BeSTe4 (I-4)

BeSTe4 was built from BeSO4 (I-4) by replacing O by Te.

Method
PBEsol: plane-wave DFT (VASP), gave the structure
MACE-MPA-0: machine-learned potential, relaxed for itself
r2SCAN: meta-GGA DFT (VASP), relaxed for itself

Computing times, on virtual CPUs of a shared server
Method | k-points | One run
PBEsol (VASP) | 8×8×8 | 3.2 min on 1 CPU
r2SCAN (VASP) | 8×8×8 | 3.1 min on 6 CPUs
HSE06 (VASP) | 4×4×4 | 4.5 min on 8 CPUs
MACE-MPA-0 | n/a | under 1 s on 1 CPU
One run is the wall time to compute the 6-atom cell from scratch, at fixed geometry with those k-points, plus any analysis of its bands, orbitals and charges, which differs between methods.

An atom moved by 1.0 Å as the cell relaxed, so its bonds may not be those that it was built with. The cell's proportions changed by 24% as it relaxed. A machine-learned potential finds that this structure, once disturbed, distorts and gains at least 93 meV per atom. The density of states is a broadened average over interpolated bands, and can be 20% or more from the value at the Fermi level itself. The formation energy's elemental references include the S8 molecule.

Structure
The crystal is tetragonal (I-4). Its primitive cell in fractional coordinates:
a, b, c = 6.552, 6.552, 6.552 Å; α, β, γ = 130.05°, 130.05°, 73.33°
Be 0.25 0.75 0.5
Te 0.4506 0.9166 0.0628
Te 0.0834 0.1462 0.5341
Te 0.6121 0.5494 0.4659
Te 0.8538 0.3879 0.9372
S 0 0 0

Stability
At 0 K, MACE-MPA-0 finds it unstable, with imaginary vibration at the zone centre (down to 66i cm⁻¹). In PBEsol it is unstable against its elements.

Properties
Property | PBEsol | MACE-MPA-0 | r2SCAN
Formation energy (eV/atom) | 0.101 | 0.106 | 0.108
Volume per atom (Å³) | 26.81 | 29.92 | 28.60
Density of states at E_F (states/eV per atom) | 0.21 | n/a | 0.15

It has no band gap in PBEsol, and the states at the Fermi level are mainly Te p.